Au2Ag6P (Immm)

Au2Ag6P was modelled from Au2Ag6Sb (Immm) by replacing Sb by P.

Method
Structure relaxed by r2SCAN in a DFT program. Relaxed separately: PBEsol and the machine-learned potential PET-OMAD-S.

Computing times, on virtual CPUs of a shared AMD EPYC server
Method | k-points | One run
r2SCAN | 10×10×10 | 96 s on 2 CPUs
PBEsol | 10×10×10 | 2.3 min on 1 CPU
r2SCAN+SOC | 10×10×10 | 2.1 min on 6 CPUs
HSE06 | 10×10×10 | 3.3 min on 16 CPUs
PET-OMAD-S | n/a | under 1 s on 1 CPU
One run is the wall time to compute the 9-atom cell from scratch, at fixed geometry with those k-points, plus any analysis of its bands, orbitals and charges, which differs between methods.

A machine-learned potential finds that this structure, once disturbed, distorts and gains at least 36 meV per atom. The formation energy's elemental references include orthorhombic P. The density of states is a broadened average over interpolated bands, and can be 20% or more from the value at the Fermi level itself.

Structure
The crystal is orthorhombic (Immm). Its primitive cell in extended XYZ format, in Å:
9
Lattice="2.8445 0 0 -1.4223 4.3178 6.2979 1.4223 -4.3178 6.2979" pbc="T T T"
Ag 1.422 -1.473 6.298
Ag 1.422 1.473 6.298
Ag 1.422 -1.427 10.496
Ag 1.422 1.427 2.1
Ag 1.422 1.427 10.496
Ag 1.422 -1.427 2.1
P 0 0 0
Au 0 0 4.229
Au 0 0 8.367

Properties
Property | r2SCAN | PBEsol | PET-OMAD-S
Formation energy (eV/atom) | 0.052 | 0.043 | 0.054
Volume per atom (Å³) | 17.19 | 16.55 | 16.52
Bulk modulus (GPa) | 113 | 130 | 122
Density of states at E_F (states/eV per atom) | 0.29 | 0.31 | n/a
Shear modulus (GPa) | 23 | 29 | 30
Debye temperature from elasticity (K) | 187 | 205 | 207

It has no band gap in r2SCAN. It has none in HSE06 either.

Stability
At 0 K, PBEsol finds no imaginary vibration at the zone centre, though PET-OMAD-S finds it unstable, with imaginary vibration at the zone centre (down to 32i cm⁻¹). In r2SCAN it is unstable against its elements.